Trigonal Pb6SnS7 from first principles

The starting structure is that of PbS (Fm-3m), with 1/7 of the Pb replaced by Sn in one ordered arrangement.

How was it computed?
The geometry is from PBE (Quantum ESPRESSO, 60 Ry cutoff) under symmetry constraints. Values from the machine-learned potential PET-MAD-S 1.6 follow a separate relaxation.

Computing times, on virtual CPUs of a shared server
Method | k-points | One run
PBE (Quantum ESPRESSO) | 7×7×7 | 8.6 min on 16 CPUs
LAK (VASP) | 7×7×7 | not given
PET-MAD-S 1.6 | n/a | under 1 s on 1 CPU
One run is the wall time to compute the 14-atom cell from scratch, at fixed geometry with those k-points, plus any analysis of its bands, orbitals and charges, which differs between methods.

The formation energy's elemental references include the S8 molecule.

Where are the atoms?
The crystal is trigonal, R-3m (No. 166, hexagonal axes), with a = 4.230 Å, c = 72.526 Å. Its sites are S 6c (0, 0, 0.3560), 6c (0, 0, 0.0707), 6c (0, 0, 0.2146), 3b (0, 0, 1/2); Sn 3a (0, 0, 0); Pb 6c (0, 0, 0.2866), 6c (0, 0, 0.4281), 6c (0, 0, 0.1427). Sn has 6 S at 2.94 Å; Pb has 6 S at 3.00 Å.

What is known of its stability?
At 0 K, PET-MAD-S 1.6 finds it unstable, with imaginary vibration in a supercell of 56 atoms (down to 40i cm⁻¹).

What does the calculation predict?
Property | PBE | PET-MAD-S 1.6
Formation energy (eV/atom) | −0.537 | −0.666
Bulk modulus (GPa) | n/a | 56